Relaxed structures: LiSb

One point defect at a time was put into LiSb: Sb-on-Li antisite; Sb vacancy; Sb interstitial. The perfect cell has 32 atoms. Its lattice was held, and the atoms relaxed.

LiSb (P4/mmm), relaxed in r2SCAN (VASP):
{"group": "P4/mmm", "cell": {"a": 3.162, "c": 4.323}, "sites": [["Li", "1d", 0.5, 0.5, 0.5], ["Sb", "1a", 0, 0, 0]]}

LiSb (P4/mmm), relaxed in PBEsol (VASP):
{"group": "P4/mmm", "cell": {"a": 3.149, "c": 4.242}, "sites": [["Li", "1d", 0.5, 0.5, 0.5], ["Sb", "1a", 0, 0, 0]]}

A neutral Sb-on-Li antisite in LiSb (P4/mmm), 32-atom cell, relaxed in r2SCAN (VASP):
{"group": "I4/mmm", "cell": {"a": 8.943, "c": 17.29}, "sites": [["Li", "2a", 0, 0, 0], ["Li", "4c", 0, 0.5, 0], ["Li", "4d", 0, 0.5, 0.25], ["Li", "4e", 0, 0, 0.2519], ["Li", "8f", 0.25, 0.25, 0.25], ["Li", "8h", 0.2459, 0.2459, 0], ["Sb", "2b", 0, 0, 0.5], ["Sb", "16n", 0, 0.2501, 0.1255], ["Sb", "16n", 0, 0.2578, 0.3716]]}

A neutral Sb-on-Li antisite in LiSb (P4/mmm), 32-atom cell, relaxed in PBEsol (VASP):
{"group": "I4/mmm", "cell": {"a": 8.906, "c": 16.966}, "sites": [["Li", "2a", 0, 0, 0], ["Li", "4c", 0, 0.5, 0], ["Li", "4d", 0, 0.5, 0.25], ["Li", "4e", 0, 0, 0.2513], ["Li", "8f", 0.25, 0.25, 0.25], ["Li", "8h", 0.247, 0.247, 0], ["Sb", "2b", 0, 0, 0.5], ["Sb", "16n", 0, 0.2493, 0.1259], ["Sb", "16n", 0, 0.2565, 0.371]]}

A neutral Sb vacancy in LiSb (P4/mmm), 32-atom cell, relaxed in r2SCAN (VASP):
{"group": "I4/mmm", "cell": {"a": 8.943, "c": 17.29}, "sites": [["Li", "16n", 0, 0.2474, 0.3772], ["Li", "16n", 0, 0.2559, 0.1208], ["Sb", "2b", 0, 0, 0.5], ["Sb", "4c", 0, 0.5, 0], ["Sb", "4d", 0, 0.5, 0.25], ["Sb", "4e", 0, 0, 0.2434], ["Sb", "8f", 0.25, 0.25, 0.25], ["Sb", "8h", 0.2456, 0.2456, 0]]}

A neutral Sb vacancy in LiSb (P4/mmm), 32-atom cell, relaxed in PBEsol (VASP):
{"group": "I4/mmm", "cell": {"a": 8.906, "c": 16.966}, "sites": [["Li", "16n", 0, 0.2481, 0.3772], ["Li", "16n", 0, 0.2538, 0.1216], ["Sb", "2b", 0, 0, 0.5], ["Sb", "4c", 0, 0.5, 0], ["Sb", "4d", 0, 0.5, 0.25], ["Sb", "4e", 0, 0, 0.2453], ["Sb", "8f", 0.25, 0.25, 0.25], ["Sb", "8h", 0.2464, 0.2464, 0]]}

A neutral Sb interstitial in LiSb (P4/mmm), 32-atom cell, relaxed in r2SCAN (VASP):
{"group": "Fmmm", "cell": {"a": 12.648, "b": 12.648, "c": 17.29}, "sites": [["Li", "8g", 0.1031, 0, 0.5], ["Li", "8g", 0.2011, 0, 0], ["Li", "16l", 0.1331, 0.25, 0.25], ["Li", "16n", 0.1284, 0, 0.252], ["Li", "16o", 0.1261, 0.2424, 0], ["Sb", "4a", 0, 0, 0], ["Sb", "16m", 0, 0.1272, 0.3728], ["Sb", "16m", 0, 0.1369, 0.1398], ["Sb", "32p", 0.2482, 0.1276, 0.372]]}

A neutral Sb interstitial in LiSb (P4/mmm), 32-atom cell, relaxed in PBEsol (VASP):
{"group": "Fmmm", "cell": {"a": 12.594, "b": 12.594, "c": 16.966}, "sites": [["Li", "8g", 0.1036, 0, 0.5], ["Li", "8g", 0.2006, 0, 0], ["Li", "16l", 0.1344, 0.25, 0.25], ["Li", "16n", 0.1285, 0, 0.2529], ["Li", "16o", 0.126, 0.2404, 0], ["Sb", "4a", 0, 0, 0], ["Sb", "16m", 0, 0.1265, 0.3731], ["Sb", "16m", 0, 0.1343, 0.1435], ["Sb", "32p", 0.2482, 0.1268, 0.3717]]}
